Relaxed structures: NbW2Mo2

Films of NbW2Mo2 with (010) faces were cut to different thicknesses. Each has the bulk's composition, and bare surfaces. The in-plane lattice was held at the bulk's, and all atoms relaxed.

The (010) surface of NbW2Mo2 (Fmmm), 4.5 Å film, relaxed in PBEsol (GPAW):
10
Lattice="3.1633 0 0 -1.5816 11.1751 0 0 0 15.2401" pbc="T T F"
Nb 1.582 0 6.45
Mo 0 2.192 6.611
W 1.582 4.455 6.62
W 0 6.72 6.62
Mo 1.582 8.983 6.611
Mo 1.582 2.192 8.629
W 0 4.455 8.621
W 1.582 6.72 8.621
Mo 0 8.983 8.629
Nb 0 0 8.79

The (010) surface of NbW2Mo2 (Fmmm), 6.7 Å film, relaxed in PBEsol (GPAW):
15
Lattice="3.1633 0 0 -1.5816 11.1751 0 0 0 17.4803" pbc="T T F"
Nb 1.582 0 6.424
Mo 0 2.278 6.584
W 1.582 4.482 6.588
W 0 6.693 6.588
Mo 1.582 8.898 6.584
Nb 0 0 8.74
Mo 1.582 2.228 8.74
W 0 4.462 8.74
W 1.582 6.713 8.74
Mo 0 8.947 8.74
Mo 0 2.278 10.897
W 1.582 4.482 10.892
W 0 6.693 10.892
Mo 1.582 8.898 10.897
Nb 1.582 0 11.056

The (010) surface of NbW2Mo2 (Fmmm), 9.0 Å film, relaxed in PBEsol (GPAW):
20
Lattice="3.1633 0 0 -1.5816 11.1751 0 0 0 19.7204" pbc="T T F"
Nb 1.582 0 6.469
Mo 0 2.291 6.61
W 1.582 4.493 6.581
W 0 6.682 6.581
Mo 1.582 8.884 6.61
Nb 0 0 8.725
Mo 1.582 2.265 8.723
W 0 4.476 8.746
W 1.582 6.699 8.746
Mo 0 8.91 8.723
Nb 1.582 0 10.996
Mo 0 2.265 10.998
W 1.582 4.476 10.975
W 0 6.699 10.975
Mo 1.582 8.91 10.998
Mo 1.582 2.291 13.11
W 0 4.493 13.14
W 1.582 6.682 13.14
Mo 0 8.884 13.11
Nb 0 0 13.252
